Relaxed structures: HfC

Films of HfC with (0001) faces were cut to different thicknesses. Each has the bulk's composition, and bare surfaces. The in-plane lattice was held at the bulk's, and all atoms relaxed.

The (0001) surface of HfC (P63/mmc), 4.6 Å film, relaxed in PBE (VASP):
4
Lattice="3.8497 0 0 -1.9248 3.3339 0 0 0 15.3216" pbc="T T F"
Hf 1.925 1.111 6.569
C 0 2.223 6.596
C 1.925 1.111 8.726
Hf 0 2.223 8.752

The (0001) surface of HfC (P63/mmc), 7.0 Å film, relaxed in PBE (VASP):
6
Lattice="3.8497 0 0 -1.9248 3.3339 0 0 0 17.6431" pbc="T T F"
Hf 1.925 1.111 6.581
C 0 2.223 6.577
C 1.925 1.111 8.822
Hf 0 2.223 8.822
Hf 1.925 1.111 11.063
C 0 2.223 11.066

The (0001) surface of HfC (P63/mmc), 9.3 Å film, relaxed in PBE (VASP):
8
Lattice="3.8497 0 0 -1.9248 3.3339 0 0 0 19.9647" pbc="T T F"
Hf 1.925 1.111 6.577
C 0 2.223 6.588
C 1.925 1.111 8.796
Hf 0 2.223 8.831
Hf 1.925 1.111 11.134
C 0 2.223 11.169
C 1.925 1.111 13.376
Hf 0 2.223 13.388

The (0001) surface of HfC (P63/mmc), 11.6 Å film, relaxed in PBE (VASP):
10
Lattice="3.8497 0 0 -1.9248 3.3339 0 0 0 22.2862" pbc="T T F"
Hf 1.925 1.111 6.579
C 0 2.223 6.59
C 1.925 1.111 8.802
Hf 0 2.223 8.834
Hf 1.925 1.111 11.143
C 0 2.223 11.143
C 1.925 1.111 13.484
Hf 0 2.223 13.452
Hf 1.925 1.111 15.708
C 0 2.223 15.696
